Relaxed structures: PtCoAl4

In PtCoAl4, a fraction x of the Pt atoms was replaced by Ni. Every composition used one cell of 12 atoms with 2 of these sites, and the atoms and the lattice relaxed.

PtCoAl4 (I422), relaxed in r2SCAN (VASP):
{"group": "I422", "cell": {"a": 5.883, "c": 5.195}, "sites": [["Al", "8j", 0.1783, 0.3217, 0.25], ["Co", "2a", 0, 0, 0], ["Pt", "2b", 0, 0, 0.5]]}

NiPtCo2Al8 (P422), relaxed in r2SCAN (VASP):
{"group": "P422", "cell": {"a": 5.798, "c": 5.133}, "sites": [["Al", "8p", 0.1785, 0.3102, 0.2571], ["Co", "1a", 0, 0, 0], ["Co", "1d", 0.5, 0.5, 0.5], ["Ni", "1b", 0, 0, 0.5], ["Pt", "1c", 0.5, 0.5, 0]]}

NiCoAl4 (I422), relaxed in PBE (VASP):
{"group": "I422", "cell": {"a": 5.782, "c": 5.075}, "sites": [["Al", "8j", 0.1853, 0.3147, 0.25], ["Co", "2a", 0, 0, 0], ["Ni", "2b", 0, 0, 0.5]]}

NiCoAl4 (I422), relaxed in r2SCAN (VASP):
{"group": "I422", "cell": {"a": 5.723, "c": 5.017}, "sites": [["Al", "8j", 0.185, 0.315, 0.25], ["Co", "2a", 0, 0, 0], ["Ni", "2b", 0, 0, 0.5]]}
